Relaxed structures: BaWN3

In BaWN3, one N atom in 18 (next to 1 N) was replaced by O, P or Se. All runs used one cell of 30 atoms, in which the atoms and the lattice relaxed.

BaWN3 (C2/m), relaxed in r2SCAN0:
{"group": "C2/m", "cell": {"a": 13.783, "b": 3.883, "c": 6.458, "beta": 105.51}, "sites": [["Ba", "4i", 0.1011, 0, 0.3097], ["N", "4i", 0.0359, 0.5, 0.9497], ["N", "4i", 0.1421, 0.5, 0.6], ["N", "4i", 0.1907, 0, 0.9781], ["W", "4i", 0.1603, 0.5, 0.8808]]}

O substituting for N (next to 1 N) in BaWN3 (C2/m), 1 in 18, relaxed in r2SCAN:
30
Lattice="-1.7162 -3.9017 6.366 5.047 1.9397 6.3089 -6.7297 5.8028 0.0281" pbc="T T T"
W -2.409 1.918 0.692
Ba 0.672 -0.056 2.095
N -2.697 1.845 2.445
N 0.299 1.811 3.988
N -5.623 3.907 3.964
Ba -2.619 3.815 4.236
Ba -2.461 0.006 4.293
N -1.104 5.769 5.3
W -5.974 3.875 5.709
W 0.469 1.884 5.751
N -1.133 -1.857 6.012
N -6.073 1.868 6.204
N 2.445 1.943 6.246
N 0.778 3.895 6.197
N -1.402 1.874 6.307
N -2.046 5.835 6.251
N 0.91 -0.005 6.446
N -4.107 3.804 6.549
N -4.162 0.028 6.602
N -2.255 -2.004 6.658
W 2.903 0.041 6.925
W -4.377 1.925 7.21
O -2.237 1.912 7.464
Ba -0.971 -0.156 8.371
Ba -0.81 3.918 8.421
N 3.155 0.117 8.692
N -4.867 1.991 8.898
N -0.289 1.848 10.129
Ba -4.14 3.964 10.684
W -0.861 1.898 11.809

O substituting for N (next to 1 N) in BaWN3 (C2/m), 1 in 18, relaxed in PBEsol:
30
Lattice="-1.698 -3.8744 6.2578 5.0406 1.9178 6.2093 -6.7185 5.769 0.0156" pbc="T T T"
W -2.434 1.897 0.653
Ba 0.676 -0.075 2.052
N -2.79 1.821 2.401
N 0.179 1.745 3.905
N -5.569 3.899 3.881
Ba -2.422 0.025 4.216
Ba -2.625 3.788 4.152
N -1.077 5.737 5.135
W -5.943 3.861 5.627
W 0.435 1.848 5.666
N -1.11 -1.848 5.957
N -6.055 1.858 6.071
N 2.434 1.923 6.061
N 0.746 3.856 6.058
N -2.022 5.812 6.06
N -1.411 1.844 6.282
N 0.917 -0.005 6.4
N -2.253 -2.007 6.532
N -4.113 0.029 6.504
N -4.068 3.793 6.459
W 2.936 0.057 6.79
W -4.365 1.918 7.091
O -2.24 1.906 7.414
Ba -0.974 -0.173 8.259
Ba -0.746 3.878 8.311
N 3.252 0.168 8.553
N -4.886 1.981 8.775
N -0.203 1.817 9.924
Ba -4.097 3.959 10.454
W -0.807 1.876 11.596

P substituting for N (next to 1 N) in BaWN3 (C2/m), 1 in 18, relaxed in r2SCAN:
30
Lattice="-1.7083 -3.8985 6.3704 5.2697 1.9513 6.3888 -6.9138 5.7746 -0.0455" pbc="T T T"
W -2.522 1.94 0.81
Ba 0.937 0.019 1.988
N -3.067 2.051 2.51
N 1.752 1.726 3.897
N -6.605 4.053 3.876
Ba -2.413 -0.118 4.262
Ba -2.399 3.984 4.306
N -0.919 1.919 5.136
W 0.993 1.88 5.488
W -6.392 3.903 5.639
N -6.036 1.915 6.026
N 1.034 3.807 6.108
N -4.421 3.852 6.224
N -4.391 -0.052 6.29
N 0.927 0.057 6.329
N -1.093 5.731 6.284
N -1.245 -1.866 6.363
P -1.771 1.94 6.636
N 2.683 1.93 6.704
W -4.184 1.905 6.88
N -2.252 5.655 6.882
N -2.299 -1.857 7.181
W 2.776 -0.068 7.163
N -4.341 1.922 8.628
Ba -0.502 -0.121 8.66
Ba -0.565 3.981 8.688
N 2.398 -0.182 8.904
N -1.2 1.887 10.205
Ba -4.116 3.739 10.662
W -1.051 1.881 11.979

P substituting for N (next to 1 N) in BaWN3 (C2/m), 1 in 18, relaxed in PBEsol:
30
Lattice="-1.7047 -3.8796 6.2701 5.2722 1.9469 6.2949 -6.8948 5.7302 -0.0536" pbc="T T T"
W -2.522 1.926 0.803
Ba -5.902 5.763 1.914
N -3.077 2.048 2.508
N 1.789 1.718 3.822
N -6.618 4.043 3.764
Ba -2.383 -0.12 4.181
Ba -2.364 3.958 4.242
N -0.903 1.904 5.028
W 1 1.871 5.407
W -6.375 3.878 5.528
N -6.009 1.897 5.881
N 1.032 3.789 6.021
N -4.394 3.82 6.091
N -4.366 -0.065 6.162
N 0.921 0.054 6.242
N -1.067 5.703 6.225
N -1.231 -1.855 6.289
P -1.748 1.926 6.535
N 2.676 1.917 6.634
W -4.163 1.882 6.748
N -2.237 5.617 6.768
N -2.296 -1.86 7.067
W 2.773 -0.076 7.06
Ba -0.476 -0.125 8.53
N -4.335 1.9 8.501
Ba -0.536 3.954 8.575
N 2.387 -0.197 8.805
N -1.228 1.863 10.005
Ba -4.115 3.692 10.501
W -1.038 1.869 11.781

P substituting for N (next to 1 N) in BaWN3 (C2/m), 1 in 18, relaxed in r2SCAN0:
30
Lattice="-1.6956 -3.8815 6.3415 5.2448 1.9407 6.3624 -6.8884 5.7616 -0.0448" pbc="T T T"
W -2.51 1.94 0.803
Ba 0.897 0.015 1.965
N -3.048 2.043 2.486
N 1.735 1.715 3.884
N -6.572 4.032 3.87
Ba -2.407 -0.117 4.27
Ba -2.389 3.974 4.298
N -0.915 1.915 5.106
W 0.983 1.869 5.458
W -6.367 3.892 5.616
N -6.009 1.914 6.015
N 1.038 3.793 6.072
N -4.411 3.844 6.209
N -1.219 -1.862 6.342
N -4.383 -0.037 6.28
N 0.93 0.054 6.293
N -1.081 5.71 6.269
P -1.76 1.937 6.603
N 2.653 1.923 6.671
N -2.26 5.648 6.826
W -4.165 1.911 6.857
N -2.299 -1.848 7.124
W 2.769 -0.064 7.131
Ba -0.504 -0.121 8.615
N -4.296 1.931 8.587
Ba -0.569 3.971 8.637
N 2.401 -0.176 8.855
N -1.187 1.887 10.174
Ba -4.094 3.741 10.639
W -1.05 1.877 11.93

Se substituting for N (next to 1 N) in BaWN3 (C2/m), 1 in 18, relaxed in r2SCAN:
30
Lattice="-1.7695 -3.9269 6.2455 5.4571 1.9536 6.2552 -7.1145 5.7439 -0.0769" pbc="T T T"
W -2.592 1.922 0.672
Ba 0.552 0.063 1.967
N -3.101 1.992 2.392
N 1.837 1.658 3.716
N -6.876 3.91 3.831
Ba -2.329 3.904 4.151
Ba -2.445 -0.184 4.263
N -0.776 1.815 4.901
W 1.137 1.843 5.328
W -6.588 3.888 5.579
N 1.119 3.794 5.854
N -4.553 -0.016 6.05
N -4.503 3.736 6.012
N 1.011 0.042 6.222
N -6.483 1.891 6.219
N -1.1 5.628 6.2
N -1.222 -1.735 6.393
Se -1.761 1.881 6.543
N 2.867 1.891 6.507
N -2.314 5.541 6.638
W -4.602 1.871 6.71
N -2.459 -1.825 6.775
W 2.899 -0.105 6.969
N -4.441 1.856 8.452
Ba -0.406 4.003 8.492
Ba -0.27 -0.048 8.624
N 2.543 -0.183 8.721
N -1.312 2.003 10.005
Ba -4.132 3.656 10.409
W -1.102 1.866 11.763
